Relaxed structures: V3Si

Shear strain was applied to V3Si between [110] and [001]. The strain is the decrease of the right angle between them, in hundredths of a radian. Only the atoms relaxed in the strained cells.

V3Si (Pm-3n), relaxed in TM (VASP):
{"group": "Pm-3n", "cell": {"a": 4.683}, "sites": [["Si", "2a", 0, 0, 0], ["V", "6c", 0, 0.5, 0.25]]}

V3Si (Pm-3n), +0.75% shear strain between [110] and [001], relaxed in r2SCAN (VASP):
{"group": "C2/c", "cell": {"a": 6.622, "b": 6.622, "c": 4.682, "beta": 90.43}, "sites": [["Si", "4d", 0.25, 0.25, 0.5], ["V", "4e", 0, 0.0015, 0.75], ["V", "8f", 0.125, 0.375, 0.9985]]}

V3Si (Pm-3n), +0.75% shear strain between [110] and [001], relaxed in PBEsol (VASP):
{"group": "C2/c", "cell": {"a": 6.578, "b": 6.578, "c": 4.651, "beta": 90.43}, "sites": [["Si", "4d", 0.25, 0.25, 0.5], ["V", "4e", 0, 0.0013, 0.75], ["V", "8f", 0.125, 0.375, 0.9987]]}

V3Si (Pm-3n), +1.5% shear strain between [110] and [001], relaxed in r2SCAN (VASP):
{"group": "C2/c", "cell": {"a": 6.622, "b": 6.622, "c": 4.682, "beta": 90.86}, "sites": [["Si", "4d", 0.25, 0.25, 0.5], ["V", "4e", 0, 0.0027, 0.75], ["V", "8f", 0.1249, 0.3751, 0.9973]]}

V3Si (Pm-3n), +1.5% shear strain between [110] and [001], relaxed in PBEsol (VASP):
{"group": "C2/c", "cell": {"a": 6.578, "b": 6.578, "c": 4.651, "beta": 90.86}, "sites": [["Si", "4d", 0.25, 0.25, 0.5], ["V", "4e", 0, 0.0025, 0.75], ["V", "8f", 0.1249, 0.3751, 0.9975]]}

V3Si (Pm-3n), +2.25% shear strain between [110] and [001], relaxed in r2SCAN (VASP):
{"group": "C2/c", "cell": {"a": 6.622, "b": 6.622, "c": 4.683, "beta": 91.29}, "sites": [["Si", "4d", 0.25, 0.25, 0.5], ["V", "4e", 0, 0.0037, 0.75], ["V", "8f", 0.1247, 0.3751, 0.9963]]}

V3Si (Pm-3n), +2.25% shear strain between [110] and [001], relaxed in PBEsol (VASP):
{"group": "C2/c", "cell": {"a": 6.578, "b": 6.578, "c": 4.651, "beta": 91.29}, "sites": [["Si", "4d", 0.25, 0.25, 0.5], ["V", "4e", 0, 0.0036, 0.75], ["V", "8f", 0.1247, 0.3751, 0.9964]]}
